Ba2Al6BiSb (Amm2)

This crystal was derived from BaIn3Bi (I4mm) by replacing 50% of the Bi by Sb in an ordered pattern, then replacing In by Al.

The geometry is from r2SCAN (our DFT code, 500 eV cutoff) under symmetry constraints. Values from PBEsol (our DFT code) follow a separate relaxation.

Computing times, on virtual CPUs of a shared Intel Xeon server
Method | k-points | One run
r2SCAN (our DFT code) | 5×5×5 | 2.1 min on 1 CPU
PBEsol (our DFT code) | 5×5×5 | 55 s on 1 CPU
r2SCAN+SOC (our DFT code) | 5×5×5 | 1.9 min on 2 CPUs
rMS-RPBEl (VASP) | 5×5×5 | not given
HISS (our DFT code) | 5×5×5 | 2.2 min on 4 CPUs
HSE06 (our DFT code) | 5×5×5 | 2.2 min on 4 CPUs
One run is the wall time to compute the 10-atom cell from scratch, at fixed geometry with those k-points, plus any analysis of its bands, orbitals and charges, which differs between methods.

The density of states is a broadened average over interpolated bands, and can be 20% or more from the value at the Fermi level itself.

The crystal is orthorhombic, Amm2 (No. 38), with a = 6.582 Å, b = 6.606 Å, c = 12.185 Å. Its sites are Al 2b (1/2, 0, 0.8589), 2a (0, 0, 0.3550), 8f (0.237, 0.266, 0.2560); Ba 2a (0, 0, 0.9990), 2b (1/2, 0, 0.4911); Sb 2a (0, 0, 0.6043); Bi 2b (1/2, 0, 0.1174).

At 0 K, r2SCAN finds no imaginary vibration at the zone centre.

Property | Method and value
Formation energy (eV/atom) | r2SCAN gives −0.282, PBEsol gives −0.253
Volume per atom (Å³) | r2SCAN gives 26.49, PBEsol gives 25.59
Bulk modulus (GPa) | PBEsol gives 46
Density of states at E_F (states/eV per atom) | r2SCAN gives 0.33, PBEsol gives 0.37
Highest phonon at Γ (cm⁻¹) | r2SCAN gives 324, PBEsol gives 324

It has no band gap in r2SCAN. It has none in HISS or HSE06 either. The machine-learned potential PET-OMat-S has no result, as it relaxes the crystal to another structure.